Orthorhombic Hf3NbN4 from first principles

This crystal was modelled from Ta3NbN4 (Pmm2; itself made from TaN by substitution) by replacing Ta by Hf.

Method
PBEsol: plane-wave DFT, gave the structure
SevenNet-0: machine-learned potential, relaxed for itself

Computing times, on virtual CPUs of a shared Intel Xeon server
Method | k-points | One run
PBEsol | 12×6×7 | 2.8 min on 1 CPU
r2SCAN | 12×6×7 | 4.2 min on 1 CPU
HSE06 | 10×5×6 | 3.3 min on 4 CPUs
SevenNet-0 | n/a | under 1 s on 1 CPU
PBEsol+DMFT (w2dynamics) | 12×6×6 | not given
One run is the wall time to compute the 8-atom cell from scratch, at fixed geometry with those k-points, plus any analysis of its bands, orbitals and charges, which differs between methods. DMFT's k-points and times are for primitive cells, which can have fewer atoms, and one run covers its bands and all the iterations of its loop.

The resistivity is only the part that phonons cause in a perfect, ordered crystal, by the Boltzmann equation with harmonic phonons and no thermal expansion. In tests, half of 74 compounds measured 1.1 to 2 times r2SCAN's value, or 1.2 to 2.1 times PBEsol's, in part from their defects. A quarter measured more, carbides often several times as much, and a few about a third less than was computed. Spin-orbit coupling is left out, and can matter with Hf: in tests with Ta, W, Re, Ir and Pt, leaving it out put the resistivity 4 to 36% low. With a mean free path under about 3 nm a real metal's resistivity begins to saturate. That is left out, and may be why PBEsol puts titanium's and vanadium's about 25% high. Vanadium's is 60% high in r2SCAN, which makes its coupling too strong. The mean over directions is the inverse of the mean conductivity, and is near a polycrystal's value.

Properties
Method | Formation energy (eV/atom) | Volume per atom (Å³) | Resistivity from phonons at 300 K (mean over directions), in μΩ cm | Bulk modulus (GPa)
PBEsol | −1.436 | 11.43 | 63.8 | 271
SevenNet-0 | −1.371 | 11.80 | n/a | 275

It has no band gap in PBEsol. It has none in HSE06 either. Dynamical mean-field theory (PBEsol+DMFT in w2dynamics; U = 3.1 eV and J = 0.48 eV on Nb d; a static U of 6 eV on N p) describes the paramagnet at 600 K. Such results depend on U and J, and some true Mott insulators stay metals. The paramagnet is a Fermi liquid. It has a mass enhancement of 1.0 and no large unscreened d moment.

Stability
At 0 K, PBEsol finds no imaginary vibration in a supercell of 128 atoms.

Structure
The crystal is orthorhombic (Pmm2). Its primitive cell in JSON:
{"lattice_angstrom": [[3.0283, 0.0, 0.0], [0.0, 5.7483, 0.0], [0.0, 0.0, 5.2536]], "species": ["N", "N", "N", "N", "Nb", "Hf", "Hf", "Hf"], "fractional": [[0.5, 0.7506, 0.8308], [0.5, 0.2494, 0.8308], [0.0, 0.7446, 0.3353], [0.0, 0.2554, 0.3353], [0.5, 0.5, 0.5005], [0.0, 0.0, 0.0016], [0.0, 0.5, 0.9969], [0.5, 0.0, 0.502]]}